Relaxed structures: HfZr3O8

Shear strain was applied to HfZr3O8 between [001] and [110]. The strain is the decrease of the right angle between them, in hundredths of a radian. Only the atoms relaxed in the strained cells.

HfZr3O8 (P-4m2), +2.25% shear strain between [001] and [110], relaxed in PBEsol (VASP):
{"group": "C2", "cell": {"a": 5.06, "b": 5.06, "c": 10.331, "beta": 91.29}, "sites": [["Hf", "2b", 0, 0.0076, 0.5], ["O", "4c", 0.2462, 0.2486, 0.6476], ["O", "4c", 0.247, 0.7487, 0.5995], ["O", "4c", 0.2488, 0.7505, 0.8507], ["O", "4c", 0.2492, 0.2503, 0.8985], ["Zr", "2a", 0, 0.0046, 0], ["Zr", "4c", 0.0015, 0.4958, 0.2508]]}

HfZr3O8 (P-4m2), +4.5% shear strain between [001] and [110], relaxed in PBEsol (VASP):
{"group": "C2", "cell": {"a": 5.061, "b": 5.06, "c": 10.333, "beta": 92.58}, "sites": [["Hf", "2b", 0, 0.0142, 0.5], ["O", "4c", 0.2442, 0.2481, 0.6481], ["O", "4c", 0.2455, 0.7484, 0.5991], ["O", "4c", 0.248, 0.7506, 0.8505], ["O", "4c", 0.2488, 0.2501, 0.8988], ["Zr", "2a", 0, 0.009, 0], ["Zr", "4c", 0.0026, 0.4912, 0.2507]]}

HfZr3O8 (P-4m2), +6.75% shear strain between [001] and [110], relaxed in PBEsol (VASP):
{"group": "C2", "cell": {"a": 5.063, "b": 5.06, "c": 10.336, "beta": 93.87}, "sites": [["Hf", "2b", 0, 0.0196, 0.5], ["O", "4c", 0.244, 0.2485, 0.6487], ["O", "4c", 0.2453, 0.7489, 0.5985], ["O", "4c", 0.2478, 0.7505, 0.85], ["O", "4c", 0.2488, 0.2495, 0.8993], ["Zr", "2a", 0, 0.0131, 0], ["Zr", "4c", 0.0032, 0.4863, 0.2506]]}
